Relaxed structures from a DFT study of Zn on Y's site in Y2O3 (Ia-3)

They can include metastable forms and reference structures, such as a clean host or a free molecule. Learned potentials proposed many of the starting structures, and made any amorphous part.

A periodic cell (O96Y63Zn, charge -3), relaxed in r2SCAN:
160
Lattice="-10.6087 -10.6087 0 -10.6087 0 -10.6087 0 -10.6087 -10.6087" pbc="T T T"
Y -21.153 -21.144 -21.171
O -12.111 -11.973 -20.171
O -14.874 -14.41 -19.843
O -17.324 -16.919 -19.707
Zn -19.167 -20.499 -19.144
Y -13.615 -15.92 -18.584
Y -12.932 -10.604 -18.573
Y -10.56 -7.987 -18.267
Y -15.921 -13.264 -18.224
O -17.303 -14.853 -17.407
O -14.554 -11.653 -17.417
O -14.834 -17.366 -17.318
O -11.681 -12.113 -17.288
O -9.284 -9.593 -17.251
O -16.814 -19.561 -17.18
O -19.713 -17.29 -16.957
O -14.434 -14.53 -16.966
O -12.124 -9.24 -16.959
Y -7.932 -8.35 -15.964
Y -13.277 -18.216 -15.935
Y -15.932 -15.94 -15.944
Y -18.567 -13.607 -15.915
Y -13.277 -12.92 -15.92
Y -10.616 -10.62 -15.9
Y -10.604 -5.32 -15.919
O -17.414 -17.29 -14.862
O -12.116 -14.543 -14.889
O -14.423 -9.235 -14.898
O -14.385 -19.824 -14.844
O -9.135 -12.013 -14.848
O -11.675 -17.399 -14.556
O -14.892 -12.102 -14.556
O -16.954 -14.423 -14.549
O -9.574 -9.139 -14.49
O -11.647 -6.802 -14.531
O -14.55 -16.95 -14.438
O -19.835 -14.864 -14.415
O -9.254 -14.897 -14.405
O -12.006 -11.686 -14.411
O -6.683 -9.578 -14.4
Y -15.924 -18.577 -13.624
Y -10.618 -13.271 -13.611
Y -18.213 -15.917 -13.265
Y -12.939 -15.909 -13.274
Y -13.6 -10.611 -13.274
Y -8.302 -10.616 -13.276
Y -2.991 -10.605 -13.262
Y -12.915 -5.303 -13.262
Y -10.62 -18.555 -12.941
Y -15.922 -13.26 -12.919
Y -5.297 -13.265 -12.93
Y -10.597 -7.964 -12.916
O -11.993 -20.149 -12.099
O -9.261 -16.948 -12.1
O -14.553 -14.886 -12.1
O -17.282 -11.657 -12.142
O -6.682 -11.659 -12.108
O -11.961 -9.576 -12.113
O -9.223 -6.351 -12.105
O -11.692 -14.399 -12.005
O -20.166 -12.071 -11.99
O -9.569 -12.115 -11.986
O -14.787 -9.118 -12.033
O -4.284 -9.123 -11.99
O -6.341 -6.804 -11.984
O -11.647 -3.808 -11.989
O -12.13 -17.274 -11.671
O -17.417 -14.546 -11.667
O -14.37 -12.014 -11.713
O -12.094 -6.681 -11.658
O -6.803 -14.524 -11.646
O -3.818 -11.984 -11.641
O -9.101 -9.238 -11.64
Y -10.621 -15.881 -10.632
Y -13.281 -13.609 -10.603
Y -18.532 -12.889 -10.553
Y -7.953 -12.909 -10.616
Y -15.879 -10.651 -10.578
Y -10.604 -10.612 -10.619
Y -5.311 -10.61 -10.62
Y -13.261 -8.306 -10.614
Y -2.673 -8.292 -10.622
Y -7.954 -7.611 -10.615
Y -10.602 -5.299 -10.612
Y -5.317 -5.284 -10.592
Y -13.258 -2.987 -10.606
Y -8.041 -18.3 -10.519
O -17.048 -9.009 -9.962
O -9.125 -14.489 -9.578
O -12.095 -11.989 -9.573
O -6.808 -9.232 -9.572
O -14.411 -6.677 -9.589
O -3.827 -6.688 -9.564
O -9.104 -3.958 -9.575
O -16.792 -12.272 -9.378
O -9.669 -17.249 -9.21
O -14.84 -14.463 -9.216
O -6.351 -12.099 -9.231
O -11.616 -9.114 -9.243
O -1.15 -9.088 -9.225
O -9.568 -6.808 -9.239
O -11.99 -14.849 -9.111
O -9.228 -11.638 -9.117
O -14.457 -9.584 -9.11
O -3.964 -9.576 -9.118
O -6.692 -6.359 -9.119
O -11.99 -4.269 -9.137
O -9.258 -1.151 -9.107
Y -10.608 -13.256 -8.307
Y -15.947 -8.013 -8.339
Y -5.307 -7.955 -8.309
Y -10.604 -2.652 -8.295
Y -8.327 -15.902 -7.968
Y -12.889 -10.609 -7.957
Y -7.61 -10.607 -7.963
Y -8.306 -5.305 -7.957
Y -2.996 -5.3 -7.951
Y -10.604 -7.956 -7.617
Y -5.35 -2.596 -7.599
O -14.483 -11.647 -6.807
O -9.226 -9.57 -6.814
O -11.976 -6.343 -6.822
O -1.377 -6.337 -6.786
O -6.689 -4.313 -6.804
O -9.577 -14.41 -6.677
O -11.627 -12.105 -6.677
O -6.351 -9.114 -6.696
O -4.265 -6.808 -6.688
O -9.573 -3.83 -6.683
O -6.809 -11.982 -6.351
O -12.089 -9.222 -6.35
O -9.119 -6.692 -6.351
O -3.802 -3.934 -6.33
O -6.604 -1.547 -6.101
Y -15.934 -10.595 -5.372
Y -13.265 -12.915 -5.302
Y -10.602 -10.606 -5.307
Y -5.306 -10.601 -5.309
Y -7.952 -8.3 -5.309
Y -2.644 -7.615 -5.319
Y -10.61 -5.305 -5.31
Y -5.305 -5.305 -5.304
Y -7.936 -3.002 -5.299
O -9.112 -11.985 -4.274
O -6.802 -6.694 -4.273
O -1.483 -3.926 -4.253
O -9.577 -9.098 -3.97
O -6.343 -3.856 -3.897
O -4.215 -1.498 -3.903
O -11.968 -11.641 -3.809
O -6.68 -9.56 -3.828
O -3.919 -6.355 -3.808
Y -10.597 -13.244 -2.983
Y -5.306 -7.96 -2.969
Y -8.291 -10.607 -2.655
Y -7.616 -5.328 -2.633
O -3.921 -4.259 -1.496
O -6.339 -6.755 -1.413
O -9.134 -9.202 -1.174
Y -5.334 -5.333 -0.002

A periodic cell (O96Y63Zn, charge -2, atomic moments summing to 0.6 μB), relaxed in r2SCAN:
160
Lattice="-10.6087 -10.6087 0 -10.6087 0 -10.6087 0 -10.6087 -10.6087" pbc="T T T"
Y -21.169 -21.147 -21.182
O -12.085 -11.97 -20.174
O -14.872 -14.416 -19.84
O -17.312 -16.965 -19.709
Zn -18.923 -20.613 -19.094
Y -13.605 -15.91 -18.571
Y -12.921 -10.602 -18.573
Y -10.563 -7.985 -18.266
Y -15.912 -13.259 -18.222
O -17.295 -14.857 -17.412
O -14.541 -11.646 -17.41
O -9.212 -9.587 -17.357
O -14.838 -17.37 -17.308
O -11.659 -12.105 -17.297
O -16.82 -19.556 -17.153
O -19.711 -17.293 -16.964
O -14.425 -14.523 -16.958
O -12.09 -9.239 -16.96
Y -13.273 -18.218 -15.921
Y -15.923 -15.926 -15.929
Y -10.608 -15.906 -15.915
Y -18.565 -13.606 -15.911
Y -13.262 -12.909 -15.918
Y -10.581 -10.624 -15.928
Y -7.924 -8.328 -15.943
Y -10.606 -5.316 -15.921
O -17.411 -17.282 -14.861
O -12.11 -14.531 -14.879
O -9.129 -12.009 -14.852
O -14.422 -9.233 -14.876
O -14.388 -19.827 -14.843
O -11.666 -17.393 -14.546
O -16.951 -14.415 -14.544
O -14.878 -12.102 -14.542
O -9.573 -9.133 -14.525
O -11.647 -6.798 -14.533
O -14.542 -16.943 -14.431
O -19.837 -14.866 -14.421
O -9.246 -14.894 -14.392
O -11.994 -11.654 -14.423
O -6.685 -9.569 -14.387
Y -15.916 -18.572 -13.619
Y -10.616 -13.261 -13.608
Y -18.218 -15.914 -13.265
Y -12.934 -15.901 -13.267
Y -13.611 -10.61 -13.256
Y -8.303 -10.616 -13.274
Y -2.992 -10.607 -13.263
Y -12.916 -5.304 -13.261
Y -10.621 -18.554 -12.934
Y -15.924 -13.252 -12.909
Y -5.298 -13.266 -12.923
Y -10.605 -7.963 -12.921
O -11.986 -20.151 -12.099
O -9.252 -16.954 -12.089
O -14.55 -14.871 -12.098
O -6.685 -11.663 -12.104
O -17.291 -11.636 -12.126
O -11.984 -9.567 -12.105
O -9.231 -6.35 -12.106
O -11.684 -14.397 -11.994
O -20.176 -12.073 -11.987
O -9.573 -12.107 -11.982
O -14.863 -9.126 -11.986
O -4.278 -9.121 -11.987
O -6.343 -6.8 -11.985
O -11.651 -3.809 -11.987
O -12.122 -17.271 -11.664
O -17.417 -14.542 -11.671
O -14.403 -11.995 -11.672
O -9.113 -9.234 -11.652
O -12.1 -6.683 -11.653
O -6.8 -14.541 -11.636
O -3.814 -11.987 -11.636
Y -10.623 -15.881 -10.623
Y -13.287 -13.603 -10.591
Y -18.532 -12.899 -10.575
Y -7.956 -12.912 -10.613
Y -10.611 -10.607 -10.613
Y -5.31 -10.609 -10.617
Y -13.275 -8.304 -10.609
Y -2.672 -8.289 -10.621
Y -7.955 -7.61 -10.617
Y -15.926 -5.328 -10.6
Y -10.606 -5.299 -10.609
Y -5.316 -5.282 -10.591
Y -13.251 -2.987 -10.602
Y -8.028 -18.253 -10.547
Y -15.927 -10.656 -10.545
O -9.12 -14.502 -9.57
O -12.1 -11.982 -9.568
O -17.366 -9.244 -9.592
O -6.808 -9.232 -9.571
O -14.419 -6.68 -9.57
O -3.828 -6.689 -9.565
O -9.109 -3.934 -9.57
O -16.797 -12.305 -9.381
O -9.625 -17.292 -9.225
O -14.838 -14.466 -9.21
O -6.351 -12.101 -9.229
O -11.642 -9.109 -9.238
O -1.129 -9.086 -9.228
O -9.569 -6.801 -9.237
O -11.985 -14.855 -9.109
O -9.231 -11.639 -9.117
O -14.513 -9.566 -9.11
O -3.954 -9.574 -9.116
O -6.694 -6.354 -9.119
O -11.979 -4.251 -9.119
O -9.202 -1.072 -9.117
Y -10.611 -13.254 -8.303
Y -15.941 -8.001 -8.28
Y -5.309 -7.953 -8.306
Y -10.579 -2.631 -8.301
Y -8.314 -15.903 -7.961
Y -12.909 -10.607 -7.956
Y -7.612 -10.606 -7.96
Y -8.306 -5.301 -7.954
Y -2.997 -5.303 -7.95
Y -10.609 -7.953 -7.615
Y -5.348 -2.606 -7.593
O -14.497 -11.644 -6.805
O -9.229 -9.566 -6.808
O -1.368 -6.353 -6.796
O -11.977 -6.341 -6.808
O -6.689 -4.315 -6.795
O -9.568 -14.413 -6.681
O -11.637 -12.098 -6.682
O -6.349 -9.116 -6.689
O -4.256 -6.814 -6.68
O -9.572 -3.817 -6.682
O -12.096 -9.222 -6.352
O -6.8 -11.984 -6.349
O -9.119 -6.686 -6.348
O -3.804 -3.938 -6.327
O -6.627 -1.532 -6.125
Y -15.942 -10.602 -5.357
Y -13.269 -12.913 -5.304
Y -10.61 -10.606 -5.307
Y -5.305 -10.605 -5.304
Y -7.955 -8.299 -5.308
Y -2.636 -7.621 -5.312
Y -5.302 -5.308 -5.301
Y -7.931 -3.004 -5.296
O -9.115 -11.985 -4.274
O -6.8 -6.697 -4.252
O -1.485 -3.925 -4.256
O -9.576 -9.101 -3.956
O -6.34 -3.858 -3.893
O -4.224 -1.499 -3.902
O -11.971 -11.646 -3.809
O -6.684 -9.566 -3.827
O -3.922 -6.363 -3.802
Y -10.6 -13.25 -2.985
Y -5.31 -7.967 -2.977
Y -8.302 -10.608 -2.658
Y -7.614 -5.325 -2.632
O -3.924 -4.266 -1.485
O -6.364 -6.816 -1.36
O -9.112 -9.203 -1.131

A periodic cell (O48Y31Zn, charge -1), relaxed in r2SCAN:
80
Lattice="0 0 -10.6087 0 10.6087 0 10.6087 0 0" pbc="T T T"
Y 0.033 0.013 -10.58
Y 5.253 0.002 -10.553
Y 7.943 2.299 -10.607
Y 2.661 2.972 -10.585
Y 5.3 5.304 -10.599
Y 7.95 7.617 -10.602
Y 2.666 8.326 -10.577
O 6.795 3.925 -9.573
O 1.493 6.685 -9.571
O 9.132 9.235 -9.568
O 3.778 1.365 -9.529
O 4.281 9.072 -9.26
O 9.566 1.5 -9.227
O 1.04 3.813 -9.233
O 6.348 6.799 -9.224
O 6.688 1.036 -9.109
O 3.918 4.267 -9.11
O 9.237 6.356 -9.114
O 1.41 9.589 -9.083
Y 5.268 2.614 -8.29
Y 0.026 7.974 -8.302
Y 2.304 5.307 -7.96
Y 7.606 5.306 -7.957
Zn 2.861 10.537 -7.982
Y 8.309 10.607 -7.958
Y 0.041 2.623 -7.615
Y 5.262 8.002 -7.615
O 1.443 1.002 -6.84
O 9.246 4.251 -6.809
O 3.917 6.349 -6.801
O 6.688 9.573 -6.802
O 6.367 3.831 -6.693
O 1.038 6.794 -6.682
O 9.565 9.106 -6.688
O 4.363 1.604 -6.589
O 1.503 3.919 -6.352
O 3.762 9.263 -6.388
O 9.142 1.371 -6.349
O 6.79 6.692 -6.344
Y 5.259 0.006 -5.357
Y 2.678 2.275 -5.345
Y 7.955 2.99 -5.318
Y 0.003 5.296 -5.31
Y 5.301 5.302 -5.316
Y 2.658 7.636 -5.326
Y 7.946 8.309 -5.304
Y 0.045 10.592 -5.342
O 6.797 1.374 -4.266
O 3.806 3.926 -4.258
O 9.115 6.681 -4.264
O 1.492 9.22 -4.249
O 1.034 1.483 -3.942
O 9.562 3.808 -3.93
O 4.258 6.807 -3.932
O 6.34 9.115 -3.926
O 3.917 1.03 -3.797
O 6.683 4.261 -3.817
O 1.376 6.346 -3.815
O 9.235 9.57 -3.819
Y 5.299 2.641 -3.006
Y 10.605 7.961 -2.994
Y 2.299 0 -2.652
Y 7.599 -0.001 -2.65
Y 2.997 5.303 -2.651
Y 8.298 5.301 -2.654
Y 10.607 2.644 -2.313
Y 5.296 7.968 -2.299
O 9.231 1.037 -1.485
O 1.373 4.26 -1.497
O 6.681 6.347 -1.494
O 3.914 9.574 -1.495
O 6.333 1.491 -1.373
O 4.26 3.803 -1.373
O 9.559 6.797 -1.379
O 1.032 9.119 -1.364
O 1.491 1.385 -1.055
O 9.112 3.922 -1.044
O 3.805 6.685 -1.041
O 6.787 9.232 -1.032
Y 10.607 5.303 0

A periodic cell (O48Y31Zn, charge +1), relaxed in r2SCAN:
80
Lattice="0 0 -10.6087 0 10.6087 0 10.6087 0 0" pbc="T T T"
Y 5.294 0.019 -10.589
Y 2.665 2.989 -10.604
Y 5.316 5.301 -10.603
Y 7.959 7.629 -10.6
O 3.822 1.387 -9.585
O 6.784 3.931 -9.567
O 9.179 9.24 -9.561
O 1.487 6.81 -9.52
O 9.517 1.537 -9.255
O 1.029 3.852 -9.25
O 6.335 6.817 -9.231
O 4.193 9.148 -9.202
O 6.684 1.041 -9.108
O 3.913 4.278 -9.12
O 9.232 6.36 -9.088
O 1.214 10.101 -8.553
Y 5.273 2.636 -8.31
Y 10.569 7.938 -8.232
Zn 3.349 0.001 -7.953
Y 8.306 0 -7.955
Y 2.302 5.306 -7.957
Y 7.592 5.304 -7.957
Y 10.57 2.671 -7.682
Y 5.273 7.973 -7.601
O 1.235 0.483 -7.383
O 9.234 4.249 -6.826
O 3.913 6.33 -6.789
O 6.684 9.568 -6.803
O 4.193 1.463 -6.705
O 6.337 3.792 -6.681
O 1.03 6.758 -6.662
O 9.517 9.071 -6.657
O 1.489 3.797 -6.396
O 9.189 1.368 -6.35
O 6.786 6.678 -6.345
O 3.824 9.222 -6.324
Y 2.751 2.341 -5.27
Y 7.962 2.98 -5.314
Y 0.007 5.276 -5.291
Y 5.318 5.309 -5.307
Y 2.666 7.62 -5.307
Y 7.934 8.277 -5.289
Y 10.593 10.516 -5.302
Y 5.295 10.59 -5.321
O 6.811 1.372 -4.27
O 3.814 3.918 -4.263
O 9.142 6.676 -4.254
O 1.491 9.211 -4.21
O 1.066 1.48 -4.057
O 9.564 3.8 -3.937
O 4.271 6.793 -3.922
O 6.354 9.12 -3.922
O 3.945 1.054 -3.792
O 6.695 4.26 -3.814
O 1.379 6.332 -3.8
O 9.251 9.56 -3.809
Y 5.336 2.653 -2.982
Y 0.014 7.941 -2.962
Y 2.323 0.001 -2.65
Y 7.613 0 -2.652
Y 8.305 5.304 -2.652
Y 3.009 5.306 -2.65
Y 0.013 2.667 -2.34
Y 5.334 7.958 -2.319
O 9.248 1.05 -1.495
O 1.379 4.277 -1.504
O 6.693 6.348 -1.49
O 3.943 9.558 -1.507
O 6.353 1.488 -1.381
O 4.27 3.817 -1.379
O 9.562 6.809 -1.367
O 1.064 9.127 -1.247
O 1.488 1.397 -1.09
O 9.141 3.932 -1.049
O 3.813 6.694 -1.036
O 6.809 9.238 -1.034
Y 10.589 0.089 -0.002
Y 7.933 2.333 -0.013
Y 0.006 5.333 -0.013
Y 2.748 8.273 -0.028

A periodic cell (O96Y63Zn, charge +2, atomic moments summing to 0.9 μB), relaxed in r2SCAN:
160
Lattice="-10.6087 -10.6087 0 -10.6087 0 -10.6087 0 -10.6087 -10.6087" pbc="T T T"
O -12.035 -11.995 -20.164
O -14.867 -14.431 -19.844
O -17.291 -16.975 -19.731
O -9.477 -11.191 -19.196
Y -13.622 -15.939 -18.565
Y -12.924 -10.615 -18.571
Y -10.679 -7.893 -18.314
Y -15.921 -13.267 -18.232
O -9.31 -10.254 -18.137
O -17.294 -14.888 -17.404
O -14.54 -11.656 -17.413
O -17.02 -19.741 -17.297
O -14.889 -17.43 -17.283
O -11.709 -12.14 -17.27
O -19.737 -17.449 -17.015
O -14.426 -14.548 -16.961
O -11.981 -9.244 -16.987
Y -13.253 -18.227 -15.913
Y -15.896 -15.902 -15.913
Y -18.563 -13.613 -15.911
Y -13.298 -12.947 -15.9
Y -10.65 -10.72 -15.881
Y -7.847 -8.249 -15.852
Y -10.6 -5.325 -15.913
O -14.414 -19.842 -14.867
O -17.403 -17.285 -14.86
O -12.099 -14.538 -14.864
O -9.116 -12 -14.875
O -14.396 -9.239 -14.89
O -9.54 -9.137 -14.679
O -11.646 -6.811 -14.555
O -11.653 -17.408 -14.533
O -16.953 -14.424 -14.527
O -14.866 -12.099 -14.528
O -14.532 -16.955 -14.417
O -19.839 -14.888 -14.422
O -9.217 -14.872 -14.418
O -11.976 -11.656 -14.427
O -6.653 -9.548 -14.403
Y -15.879 -18.559 -13.577
Y -10.595 -13.288 -13.592
Y -18.218 -15.905 -13.254
Y -12.921 -15.91 -13.258
Y -13.603 -10.601 -13.258
Y -8.281 -10.624 -13.272
Y -3.001 -10.62 -13.266
Y -12.909 -5.312 -13.268
Y -10.597 -7.964 -12.95
Y -10.6 -18.54 -12.929
Y -15.89 -13.256 -12.927
Y -5.301 -13.269 -12.916
O -11.995 -20.16 -12.111
O -9.218 -16.96 -12.103
O -14.539 -14.865 -12.1
O -17.275 -11.659 -12.091
O -6.674 -11.655 -12.111
O -11.972 -9.561 -12.124
O -9.229 -6.342 -12.11
O -11.654 -14.412 -11.986
O -9.551 -12.104 -11.996
O -14.864 -9.118 -11.987
O -4.26 -9.121 -11.985
O -6.342 -6.78 -11.985
O -11.651 -3.812 -11.983
O -20.161 -12.098 -11.863
O -12.101 -17.284 -11.655
O -6.785 -14.543 -11.655
O -9.103 -9.224 -11.707
O -12.072 -6.686 -11.664
O -17.417 -14.52 -11.639
O -14.42 -11.976 -11.646
O -3.796 -11.99 -11.64
Y -10.681 -21.137 -10.67
Y -7.952 -18.249 -10.597
Y -10.602 -15.898 -10.625
Y -13.255 -13.593 -10.605
Y -18.491 -12.947 -10.646
Y -7.948 -12.923 -10.61
Y -15.899 -10.582 -10.614
Y -10.595 -10.612 -10.617
Y -5.308 -10.612 -10.603
Y -13.241 -8.299 -10.611
Y -2.688 -8.269 -10.622
Y -7.955 -7.609 -10.613
Y -15.912 -5.318 -10.616
Y -10.604 -5.298 -10.62
Y -5.297 -5.305 -10.6
Y -13.266 -3.006 -10.615
O -9.103 -14.541 -9.561
O -12.085 -11.985 -9.567
O -6.803 -9.226 -9.568
O -14.421 -6.699 -9.567
O -3.821 -6.663 -9.563
O -17.413 -9.273 -9.519
O -9.141 -3.79 -9.517
O -9.576 -17.399 -9.258
O -1.095 -9.092 -9.261
O -14.898 -14.38 -9.233
O -17.049 -12.053 -9.183
O -6.344 -12.103 -9.234
O -11.635 -9.112 -9.238
O -9.558 -6.756 -9.235
O -11.991 -14.868 -9.119
O -9.225 -11.656 -9.122
O -14.528 -9.572 -9.115
O -3.93 -9.561 -9.108
O -6.688 -6.334 -9.114
O -11.999 -4.282 -9.104
Y -10.599 -13.267 -8.298
Y -15.916 -7.963 -8.304
Y -5.313 -7.954 -8.293
Y -10.701 -2.738 -8.22
Y -8.292 -15.93 -7.971
Y -12.899 -10.609 -7.957
Y -7.615 -10.61 -7.957
Y -3.009 -5.283 -7.96
Zn -17.698 -10.603 -7.942
Y -8.297 -5.292 -7.947
Y -10.6 -7.952 -7.614
Y -5.301 -2.646 -7.588
O -14.528 -11.644 -6.793
O -9.226 -9.566 -6.791
O -1.376 -6.353 -6.838
O -11.988 -6.348 -6.796
O -6.681 -4.248 -6.793
O -9.557 -14.471 -6.682
O -11.635 -12.107 -6.674
O -6.344 -9.117 -6.679
O -4.246 -6.797 -6.683
O -9.577 -3.819 -6.66
O -9.102 -6.678 -6.352
O -6.804 -1.335 -6.382
O -6.803 -11.996 -6.347
O -12.087 -9.232 -6.345
O -3.812 -3.915 -6.347
Y -13.242 -12.92 -5.302
Y -15.895 -10.612 -5.295
Y -10.598 -10.607 -5.295
Y -5.309 -10.613 -5.311
Y -7.949 -8.299 -5.304
Y -2.643 -7.627 -5.313
Y -10.604 -5.32 -5.288
Y -5.299 -5.306 -5.301
Y -7.949 -2.984 -5.315
O -6.782 -6.684 -4.261
O -1.463 -3.937 -4.266
O -9.106 -11.998 -4.213
O -9.552 -9.116 -3.917
O -6.343 -3.801 -3.934
O -4.26 -1.493 -3.929
O -11.975 -11.664 -3.789
O -6.674 -9.571 -3.801
O -3.907 -6.358 -3.826
Y -10.6 -13.267 -2.977
Y -5.296 -7.956 -3.003
Y -7.601 -5.31 -2.652
Y -8.286 -10.599 -2.643
O -3.914 -4.269 -1.494
O -6.346 -6.824 -1.374
O -9.13 -9.233 -1.037

A periodic cell (O48Y31Zn, charge +3, net moment 2 μB), relaxed in HSE06:
80
Lattice="0 0 -10.6087 0 10.6087 0 10.6087 0 0" pbc="T T T"
Y 2.631 2.999 -10.603
O 6.779 3.929 -9.56
O 3.806 1.297 -9.465
O 1.472 6.841 -9.496
O 9.236 9.229 -9.538
O 9.52 1.528 -9.274
O 1.037 3.883 -9.258
O 6.318 6.824 -9.238
O 4.169 9.181 -9.182
O 6.678 1.044 -9.116
O 3.915 4.244 -9.13
O 9.205 6.331 -9.101
O 1.139 10.166 -8.446
Y 5.318 2.681 -8.317
Y 10.501 7.842 -8.201
Zn 3.709 0 -7.956
Y 2.313 5.304 -7.956
Y 7.572 5.307 -7.955
Y 8.314 10.606 -7.956
Y 10.504 2.766 -7.709
Y 5.32 7.929 -7.594
O 1.147 0.436 -7.47
O 9.204 4.276 -6.813
O 3.913 6.366 -6.782
O 6.677 9.567 -6.794
O 4.171 1.427 -6.729
O 6.321 3.783 -6.674
O 1.039 6.728 -6.655
O 9.521 9.083 -6.636
O 9.236 1.38 -6.376
O 1.472 3.769 -6.414
O 6.777 6.679 -6.35
O 3.806 9.311 -6.447
Y 7.965 2.99 -5.299
Y 0.003 5.274 -5.276
Y 5.313 5.315 -5.294
Y 2.632 7.611 -5.305
Y 7.94 8.262 -5.285
Y 5.344 10.592 -5.266
Y 2.732 2.362 -5.233
Y 10.53 10.516 -5.216
O 6.814 1.368 -4.277
O 3.814 3.922 -4.257
O 9.15 6.673 -4.247
O 1.491 9.221 -4.225
O 1.082 1.478 -4.04
O 9.563 3.802 -3.934
O 4.255 6.809 -3.934
O 6.351 9.123 -3.921
O 3.955 1.061 -3.81
O 6.692 4.257 -3.822
O 1.396 6.341 -3.819
O 9.238 9.543 -3.78
Y 5.338 2.667 -2.98
Y 0.017 7.924 -2.962
Y 2.338 -0.001 -2.652
Y 7.608 0.002 -2.653
Y 3.009 5.306 -2.65
Y 8.301 5.303 -2.651
Y 0.013 2.684 -2.34
Y 5.334 7.943 -2.323
O 9.237 1.064 -1.522
O 1.396 4.265 -1.486
O 6.692 6.354 -1.482
O 3.955 9.55 -1.491
O 6.349 1.485 -1.381
O 4.253 3.798 -1.37
O 9.561 6.808 -1.37
O 1.08 9.133 -1.262
O 1.492 1.388 -1.079
O 9.151 3.936 -1.053
O 3.816 6.686 -1.044
O 6.815 9.241 -1.029
Y 10.53 0.095 -0.086
Y 2.731 8.247 -0.073
Y 5.346 0.015 -0.034
Y 7.939 2.346 -0.02
Y 0.006 5.337 -0.03
Y 5.315 5.291 -0.011
Y 7.963 7.62 -0.001

A periodic cell (O48Y31Zn, charge +2, net moment 1 μB), relaxed in HSE06:
80
Lattice="0 0 -10.6087 0 10.6087 0 10.6087 0 0" pbc="T T T"
Y 2.663 2.985 -10.602
Y 7.955 7.62 -10.605
O 3.834 1.375 -9.566
O 6.777 3.923 -9.564
O 1.471 6.838 -9.498
O 9.239 9.229 -9.537
O 9.522 1.527 -9.272
O 1.038 3.878 -9.258
O 6.333 6.813 -9.232
O 4.18 9.144 -9.213
O 6.685 1.04 -9.112
O 3.913 4.27 -9.13
O 9.211 6.327 -9.099
O 1.145 10.166 -8.448
Y 5.285 2.655 -8.316
Y 10.503 7.837 -8.203
Zn 3.639 0 -7.955
Y 2.312 5.304 -7.956
Y 7.561 5.306 -7.956
Y 8.312 10.607 -7.956
Y 10.506 2.771 -7.709
Y 5.286 7.955 -7.595
O 1.153 0.434 -7.47
O 9.211 4.28 -6.815
O 3.912 6.34 -6.782
O 6.684 9.571 -6.798
O 4.182 1.464 -6.698
O 6.335 3.795 -6.68
O 1.039 6.733 -6.654
O 9.523 9.083 -6.638
O 9.24 1.38 -6.377
O 1.471 3.772 -6.412
O 6.775 6.685 -6.347
O 3.834 9.233 -6.346
Y 7.957 2.989 -5.305
Y 0.01 5.28 -5.272
Y 5.316 5.313 -5.302
Y 2.664 7.624 -5.307
Y 7.929 8.269 -5.289
Y 5.306 10.586 -5.295
Y 2.756 2.362 -5.243
Y 10.531 10.512 -5.21
O 6.815 1.372 -4.278
O 3.821 3.926 -4.255
O 9.148 6.676 -4.247
O 1.478 9.218 -4.214
O 1.077 1.474 -4.046
O 9.561 3.803 -3.937
O 4.266 6.795 -3.924
O 6.355 9.122 -3.919
O 3.951 1.064 -3.792
O 6.698 4.257 -3.823
O 1.386 6.336 -3.803
O 9.235 9.546 -3.778
Y 5.341 2.661 -2.981
Y 0.018 7.924 -2.959
Y 2.336 -0.001 -2.652
Y 7.592 0.001 -2.652
Y 3.011 5.305 -2.651
Y 8.303 5.303 -2.651
Y 0.016 2.684 -2.343
Y 5.337 7.949 -2.322
O 9.234 1.062 -1.525
O 1.387 4.271 -1.502
O 6.698 6.354 -1.481
O 3.951 9.547 -1.509
O 6.353 1.486 -1.383
O 4.265 3.812 -1.379
O 9.559 6.807 -1.366
O 1.076 9.136 -1.256
O 1.479 1.391 -1.09
O 9.148 3.932 -1.054
O 3.822 6.682 -1.046
O 6.815 9.237 -1.027
Y 10.53 0.098 -0.092
Y 2.755 8.247 -0.062
Y 5.308 0.021 -0.005
Y 7.929 2.339 -0.016
Y 0.011 5.331 -0.033
Y 5.317 5.294 -0.002

A periodic cell (O48Y31Zn, charge +1), relaxed in HSE06:
80
Lattice="0 0 -10.6087 0 10.6087 0 10.6087 0 0" pbc="T T T"
Y 5.29 0.06 -10.567
Y 7.952 2.313 -10.587
Y 2.631 2.989 -10.583
Y 5.306 5.285 -10.589
Y 10.601 5.298 -10.596
Y 7.969 7.604 -10.603
O 9.108 9.226 -9.552
O 3.735 1.349 -9.51
O 6.79 3.912 -9.547
O 1.471 6.69 -9.546
O 9.553 1.488 -9.221
O 1.043 3.826 -9.216
O 6.374 6.774 -9.216
O 1.35 9.602 -9.185
O 6.668 1.039 -9.084
O 3.921 4.259 -9.09
O 9.235 6.353 -9.11
O 4.249 8.999 -9.084
Y 0.006 7.976 -8.291
Zn 2.581 0.301 -8.222
Y 5.267 2.625 -8.246
Y 2.305 5.306 -7.954
Y 7.647 5.252 -7.955
Y 8.308 10.604 -7.948
O 3.802 9.387 -7.704
Y 0.017 2.641 -7.615
Y 5.454 7.831 -7.583
O 1.411 1.046 -6.835
O 9.245 4.229 -6.789
O 6.376 3.825 -6.666
O 3.938 6.416 -6.74
O 1.026 6.765 -6.666
O 9.562 9.114 -6.668
O 6.676 9.532 -6.747
O 4.382 1.61 -6.524
O 9.133 1.367 -6.335
O 1.507 3.923 -6.343
O 6.847 6.641 -6.316
Y 5.435 0.155 -5.293
Y 2.684 2.292 -5.316
Y 7.979 3.002 -5.294
Y 5.322 5.276 -5.264
Y 10.585 5.264 -5.306
Y 7.974 8.302 -5.264
Y 0.034 10.601 -5.326
Y 2.564 7.473 -5.239
O 1.594 9.213 -4.328
O 6.827 1.385 -4.226
O 3.819 3.922 -4.218
O 9.129 6.673 -4.241
O 1.06 1.462 -3.926
O 9.562 3.809 -3.914
O 4.244 6.802 -3.904
O 6.331 9.138 -3.907
O 3.965 1 -3.789
O 6.685 4.242 -3.788
O 1.384 6.324 -3.82
O 9.254 9.558 -3.796
Y 5.296 2.659 -2.961
Y 10.595 7.943 -2.992
Y 2.323 0.001 -2.643
Y 3.007 5.284 -2.604
Y 8.299 5.299 -2.633
Y 7.611 10.59 -2.604
Y 0.001 2.644 -2.306
Y 5.286 7.967 -2.266
O 9.207 1.059 -1.489
O 1.375 4.259 -1.479
O 6.677 6.355 -1.478
O 9.57 6.8 -1.378
O 1.032 9.114 -1.414
O 3.908 9.562 -1.372
O 6.322 1.476 -1.341
O 4.255 3.802 -1.346
O 1.483 1.379 -1.053
O 9.115 3.924 -1.032
O 3.805 6.686 -1.009
O 6.765 9.234 -0.994
Y 10.586 0.009 -0.013
Y 2.563 8.303 0
